Monoclinic Zn2HfZrN4 from first principles

Zn2HfZrN4 was built from Mg2HfZrN4 (P2/m) by replacing Mg by Zn.

Method
PBEsol: plane-wave DFT (our DFT code), gave the structure
HSE06: hybrid DFT (our DFT code), relaxed for itself
HISS+SOC: hybrid DFT (our DFT code), relaxed for itself

Computing times, on virtual CPUs of a shared AMD EPYC server
Method | k-points | One run
PBEsol (our DFT code) | 5×8×5 | 31 s on 1 CPU
r2SCAN (our DFT code) | 5×8×5 | 22 s on 1 CPU
TASK (GPAW) | 5×8×5 | not given
HSE06 (our DFT code) | 3×5×3 | 45 s on 1 CPU
HISS+SOC (our DFT code) | 3×5×3 | 2.6 min on 2 CPUs
RPA@r2SCAN (VASP) | n/a | not given
One run is the wall time to compute the 8-atom cell from scratch, at fixed geometry with those k-points, plus any analysis of its bands, orbitals and charges, which differs between methods. Semilocal runs correct the energies, forces and stresses of HSE06 (our DFT code) and HISS+SOC (our DFT code) for a coarse k-mesh, and a single run's time leaves them out. The RPA's time for a cell covers about twenty starts of its program, on the primitive cell and several k-meshes, which count as one run.

A machine-learned potential finds that this structure, once disturbed, distorts and gains at least 105 meV per atom. A static permittivity above about 25 can be sensitive to the pseudopotential for Hf. Programs then differ by 10 to 40%, and two that agree can share an error. HISS is a doubly range-separated hybrid on PBE, with exact exchange only at middle range. The HSE06 k-mesh is coarse, which can put its gap about 0.05 eV off.

Properties
Band gap (eV): PBEsol gives 1.35, HSE06 gives 2.42, HISS+SOC gives 2.93
Formation energy (eV/atom): PBEsol gives −0.944, HSE06 gives −0.944
Volume per atom (Å³): PBEsol gives 11.04, HSE06 gives 11.22, HISS+SOC gives 11.10
Mean static permittivity: PBEsol gives 79.7
Bulk modulus (GPa): PBEsol gives 207, HSE06 gives 208, HISS+SOC gives 219
Mean electronic permittivity: PBEsol gives 9.71

In PBEsol the gap is indirect; the valence edge is mainly N p; the conduction edge is mainly Zr d and Hf d.

Stability
At 0 K, PBEsol finds no imaginary vibration at the zone centre, though r2SCAN in our DFT code finds almost no stiffness against one strain. The RPA's numerical error is about 5 meV per atom in a crystal with a clear gap and 15 in one without, or at times three times that, so it doesn't resolve smaller differences. In RPA@r2SCAN (VASP), at the PBEsol geometry and so with some strain energy, this crystal's formation energy from the elements is −1.000 eV/atom.

Structure
The crystal is monoclinic, P2/m (No. 10), with a = 5.283 Å, b = 3.211 Å, c = 5.561 Å, β = 110.5°. Its sites are N 2m (0.738, 0, 0.244), 2n (0.263, 1/2, 0.252); Zn 1a (0, 0, 0), 1f (0, 1/2, 1/2); Zr 1g (1/2, 0, 1/2); Hf 1e (1/2, 1/2, 0).